Tetragonal Zr2FePd from first principles

The starting structure is a calculated one from the Alexandria database (agm001148704).

r2SCAN: meta-GGA DFT (VASP), gave the structure
PBEsol: plane-wave DFT (Quantum ESPRESSO), relaxed for itself
PET-OMat-S: machine-learned potential, relaxed for itself

Computing times, on virtual CPUs of a shared AMD EPYC server
Method | k-points | One run
r2SCAN (VASP) | 12×12×6 | not given
r2SCAN (GPAW) | 12×12×6 | 5.6 min on 8 CPUs
PBEsol (Quantum ESPRESSO) | 12×12×6 | not given
r2SCAN-L (VASP) | 12×12×6 | not given
v2-sregTM (VASP) | 12×12×6 | not given
PET-OMat-S | n/a | under 1 s on 1 CPU
PBEsol+DMFT (w2dynamics) | 10×10×6 | not given
One run is the wall time to compute the 4-atom cell from scratch, at fixed geometry with those k-points, plus any analysis of its bands, orbitals and charges, which differs between methods. DMFT's k-points and times are for primitive cells, which can have fewer atoms, and one run covers its bands and all the iterations of its loop.

r2SCAN tends to overstate a metal's moments. The Fermi velocity is from interpolated bands, which at times puts it 10 to 20% too low. The density of states is a broadened average over interpolated bands, and can be 20% or more from the value at the Fermi level itself. Bulk Zr2FePd was computed with parallel spins. At its relaxed geometry under PBEsol, the lower of two antiparallel starts ends within 15 meV per magnetic atom, so the true order is left open. That test may not hold for r2SCAN, which finds much larger moments.

The crystal is tetragonal (P4/mmm). Its primitive cell in POSCAR format:
Zr2FePd
1.0
3.2749 0 0
0 3.2749 0
0 0 6.5532
Fe Zr Pd
1 2 1
Direct
0.5 0.5 0
0 0 0.2355
0 0 0.7645
0.5 0.5 0.5

Property | Method and value
Formation energy (eV/atom) | r2SCAN gives −0.384, PBEsol gives −0.423, PET-OMat-S gives −0.414
Spin moment per atom (μB) | r2SCAN gives 0.23, PBEsol gives 0.19
Volume per atom (Å³) | r2SCAN gives 17.57, PBEsol gives 16.80, PET-OMat-S gives 17.31
Bulk modulus (GPa) | PET-OMat-S gives 126
Density of states at E_F (states/eV per atom) | r2SCAN gives 0.77, PBEsol gives 0.87
Mean Fermi velocity (10⁵ m/s) | r2SCAN gives 4.3, PBEsol gives 4.2

It has no band gap in r2SCAN, and the states at the Fermi level are mainly Zr d and Fe d. The force field EAM has no result, as it relaxes the parent to another structure. Dynamical mean-field theory (PBEsol+DMFT in w2dynamics; U = 6.6 eV and J = 0.82 eV on Fe d; U = 5.1 eV and J = 0.7 eV on Pd d) describes the paramagnet at 600 K. Such results depend on U and J. The paramagnet is a metal whose quasiparticles are damped, so its mass enhancement is rough. It has a mass enhancement of 1.8 and unscreened d moments of up to 0.8 μB.

At 0 K, PET-OMat-S finds no imaginary vibration in a supercell of 64 atoms.